Relaxed structures: MgCdZnSe3

In MgCdZnSe3, every Se atom was replaced by S or Te. Each began in the structure of MgCdZnSe3, and the atoms and the lattice relaxed within its symmetry.

MgCdZnSe3 (P1), relaxed in r2SCAN:
12
Lattice="3.6162 -6.2833 0.0049 3.6175 6.284 0.006 -2.3856 0.0003 6.8144" pbc="T T T"
Cd 3.628 -5.245 0.013
Zn 3.629 -0.999 0.014
Se 2.432 -3.006 0.776
Se 5.946 -1.12 0.84
Se 2.496 0.982 0.949
Cd 2.433 -3.084 3.42
Zn 2.434 1.018 3.426
Mg 2.433 5.212 3.401
Se 4.768 1.004 4.188
Se 1.324 3.057 4.251
Se 1.217 -0.915 4.351
Mg 1.231 3.102 6.812

MgCdZnS3 (P1), relaxed in r2SCAN:
12
Lattice="3.4486 -5.9945 0.0064 3.4502 5.9954 0.0073 -2.2721 0.0002 6.4966" pbc="T T T"
Cd 3.459 -5.008 0.017
Zn 3.461 -0.95 0.014
S 2.314 -2.858 0.733
S 5.665 -1.082 0.807
S 2.391 0.939 0.909
Mg 2.323 4.969 3.245
Cd 2.321 -2.94 3.265
Zn 2.324 0.974 3.267
S 4.546 0.946 3.988
S 1.274 2.917 4.059
S 1.155 -0.859 4.151
Mg 1.179 2.958 6.496

MgCdZnTe3 (P1), relaxed in r2SCAN:
12
Lattice="3.9017 -6.7772 0.0045 3.9024 6.7776 0.0054 -2.5754 0.0004 7.3508" pbc="T T T"
Cd 3.916 -5.644 0.009
Zn 3.914 -1.082 0.014
Te 2.643 -3.256 0.856
Te 6.42 -1.172 0.89
Te 2.669 1.044 1.02
Cd 2.623 -3.335 3.684
Zn 2.625 1.088 3.693
Mg 2.626 5.63 3.673
Te 5.142 1.112 4.534
Te 1.405 3.283 4.568
Te 1.336 -1.011 4.692
Mg 1.325 3.346 7.35

MgCdZnS3 (P1), held on the lattice of MgCdZnSe3, relaxed in PBEsol:
12
Lattice="3.5955 -6.2494 0.0042 3.5992 6.2515 0.0054 -2.374 -0.0001 6.7788" pbc="T T T"
Cd 3.6 -5.215 0.005
Zn 3.611 -0.997 0.023
S 2.435 -2.99 0.778
S 5.907 -1.095 0.828
S 2.475 0.96 0.944
Cd 2.424 -3.072 3.393
Zn 2.422 1.01 3.414
Mg 2.41 5.195 3.385
S 4.727 1.017 4.172
S 1.31 3.029 4.218
S 1.23 -0.915 4.33
Mg 1.231 3.085 6.775

MgCdZnS3 (P1), held on the lattice of MgCdZnSe3, relaxed in r2SCAN:
12
Lattice="3.6163 -6.2834 0.0049 3.6176 6.2841 0.006 -2.3857 0.0003 6.8146" pbc="T T T"
Cd 3.621 -5.248 0.006
Zn 3.629 -1.001 0.024
S 2.437 -3.003 0.776
S 5.941 -1.117 0.843
S 2.5 0.979 0.945
Cd 2.438 -3.087 3.412
Zn 2.438 1.017 3.434
Mg 2.421 5.217 3.403
S 4.757 1.003 4.188
S 1.224 -0.914 4.348
S 1.325 3.055 4.252
Mg 1.241 3.106 6.811
